Relaxed structures: Sr3Ru4Sn4

The amount of Pb in Sr3Ru4Sn4 was varied, by putting it in place of one Sn atom in cells of 22 and 11 atoms. In each cell the atoms and the lattice relaxed.

Sr3Ru4Sn4 (I-43m), relaxed in PBEsol (our DFT code):
{"group": "I-43m", "cell": {"a": 8.059}, "sites": [["Ru", "8c", 0.1174, 0.1174, 0.8826], ["Sn", "8c", 0.1971, 0.1971, 0.1971], ["Sr", "6b", 0, 0, 0.5]]}

Sr3Ru4Sn4 (I-43m), relaxed in LDA (VASP):
{"group": "I-43m", "cell": {"a": 7.996}, "sites": [["Ru", "8c", 0.1177, 0.1177, 0.8823], ["Sn", "8c", 0.197, 0.197, 0.197], ["Sr", "6b", 0, 0, 0.5]]}

Sr3Ru4Sn4 (I-43m), relaxed in r2SCAN+rVV10 (our DFT code):
{"group": "I-43m", "cell": {"a": 8.086}, "sites": [["Ru", "8c", 0.1184, 0.1184, 0.8816], ["Sn", "8c", 0.1959, 0.1959, 0.1959], ["Sr", "6b", 0, 0, 0.5]]}

Sr3Ru4Sn4 (I-43m), relaxed in HSE06 (our DFT code):
{"group": "I-43m", "cell": {"a": 8.087}, "sites": [["Ru", "8c", 0.118, 0.118, 0.882], ["Sn", "8c", 0.1953, 0.1953, 0.1953], ["Sr", "6b", 0, 0, 0.5]]}

Pb substituting for Sn in Sr3Ru4Sn4 (I-43m), 12.5% Pb, relaxed in r2SCAN (our DFT code):
{"group": "R3m", "cell": {"a": 11.463, "c": 14.192}, "sites": [["Pb", "3a", 0, 0, 0.698], ["Ru", "3a", 0, 0, 0.3802], ["Ru", "3a", 0, 0, 0.8861], ["Ru", "9b", 0.0787, 0.1574, 0.0401], ["Ru", "9b", 0.0789, 0.1578, 0.5368], ["Sn", "3a", 0, 0, 0.1956], ["Sn", "9b", 0.2018, 0.4036, 0.6038], ["Sn", "9b", 0.2029, 0.4058, 0.1003], ["Sr", "9b", 0.0005, 0.5003, 0.5013], ["Sr", "9b", 0.0009, 0.5005, 0.9979]]}

Pb substituting for Sn in Sr3Ru4Sn4 (I-43m), 12.5% Pb, relaxed in PBEsol (our DFT code):
{"group": "R3m", "cell": {"a": 11.383, "c": 14.088}, "sites": [["Pb", "3a", 0, 0, 0.6993], ["Ru", "3a", 0, 0, 0.381], ["Ru", "3a", 0, 0, 0.8866], ["Ru", "9b", 0.0782, 0.1563, 0.0398], ["Ru", "9b", 0.0784, 0.1567, 0.5366], ["Sn", "3a", 0, 0, 0.1969], ["Sn", "9b", 0.201, 0.4019, 0.6033], ["Sn", "9b", 0.202, 0.404, 0.0999], ["Sr", "9b", 0.0004, 0.5002, 0.5013], ["Sr", "9b", 0.0012, 0.5006, 0.9979]]}

Pb substituting for Sn in Sr3Ru4Sn4 (I-43m), 12.5% Pb, relaxed in r2SCAN+rVV10 (our DFT code):
{"group": "R3m", "cell": {"a": 11.418, "c": 14.134}, "sites": [["Pb", "3a", 0, 0, 0.6982], ["Ru", "3a", 0, 0, 0.3801], ["Ru", "3a", 0, 0, 0.8859], ["Ru", "9b", 0.0787, 0.1574, 0.0401], ["Ru", "9b", 0.0789, 0.1579, 0.5369], ["Sn", "3a", 0, 0, 0.1958], ["Sn", "9b", 0.2017, 0.4033, 0.6037], ["Sn", "9b", 0.2028, 0.4055, 0.1002], ["Sr", "9b", 0.0006, 0.5003, 0.5013], ["Sr", "9b", 0.0008, 0.5004, 0.9979]]}

Pb substituting for Sn in Sr3Ru4Sn4 (I-43m), 12.5% Pb, relaxed in HSE06 (our DFT code):
{"group": "R3m", "cell": {"a": 11.422, "c": 14.137}, "sites": [["Pb", "3a", 0, 0, 0.6973], ["Ru", "3a", 0, 0, 0.3805], ["Ru", "3a", 0, 0, 0.8861], ["Ru", "9b", 0.0785, 0.157, 0.04], ["Ru", "9b", 0.0787, 0.1574, 0.5367], ["Sn", "3a", 0, 0, 0.195], ["Sn", "9b", 0.2022, 0.4044, 0.6041], ["Sn", "9b", 0.2033, 0.4066, 0.1005], ["Sr", "9b", 0.0006, 0.5003, 0.5013], ["Sr", "9b", 0.0011, 0.5005, 0.9978]]}

Pb substituting for Sn in Sr3Ru4Sn4 (I-43m), 25% Pb, relaxed in r2SCAN (our DFT code):
{"group": "R3m", "cell": {"a": 11.449, "c": 7.159}, "sites": [["Pb", "3a", 0, 0, 0.604], ["Ru", "3a", 0, 0, 0.2307], ["Ru", "9b", 0.0787, 0.1573, 0.9252], ["Sn", "9b", 0.2017, 0.4035, 0.7949], ["Sr", "9b", 0.0014, 0.5007, 0.0016]]}

Pb substituting for Sn in Sr3Ru4Sn4 (I-43m), 25% Pb, relaxed in PBEsol (our DFT code):
{"group": "R3m", "cell": {"a": 11.372, "c": 7.104}, "sites": [["Pb", "3a", 0, 0, 0.6018], ["Ru", "3a", 0, 0, 0.2297], ["Ru", "9b", 0.0782, 0.1564, 0.9255], ["Sn", "9b", 0.201, 0.402, 0.7958], ["Sr", "9b", 0.0015, 0.5008, 0.0016]]}

Pb substituting for Sn in Sr3Ru4Sn4 (I-43m), 25% Pb, relaxed in LDA (VASP):
{"group": "R3m", "cell": {"a": 11.279, "c": 7.052}, "sites": [["Pb", "3a", 0, 0, 0.6019], ["Ru", "3a", 0, 0, 0.2301], ["Ru", "9b", 0.0784, 0.1567, 0.9253], ["Sn", "9b", 0.201, 0.402, 0.7956], ["Sr", "9b", 0.0016, 0.5008, 0.0018]]}

Pb substituting for Sn in Sr3Ru4Sn4 (I-43m), 25% Pb, relaxed in r2SCAN+rVV10 (our DFT code):
{"group": "R3m", "cell": {"a": 11.404, "c": 7.129}, "sites": [["Pb", "3a", 0, 0, 0.6038], ["Ru", "3a", 0, 0, 0.2311], ["Ru", "9b", 0.0787, 0.1574, 0.9251], ["Sn", "9b", 0.2016, 0.4032, 0.7951], ["Sr", "9b", 0.0013, 0.5007, 0.0015]]}

Pb substituting for Sn in Sr3Ru4Sn4 (I-43m), 25% Pb, relaxed in HSE06 (our DFT code):
{"group": "R3m", "cell": {"a": 11.408, "c": 7.129}, "sites": [["Pb", "3a", 0, 0, 0.6051], ["Ru", "3a", 0, 0, 0.2304], ["Ru", "9b", 0.0785, 0.1569, 0.9256], ["Sn", "9b", 0.2019, 0.4039, 0.7943], ["Sr", "9b", 0.0017, 0.5008, 0.0016]]}
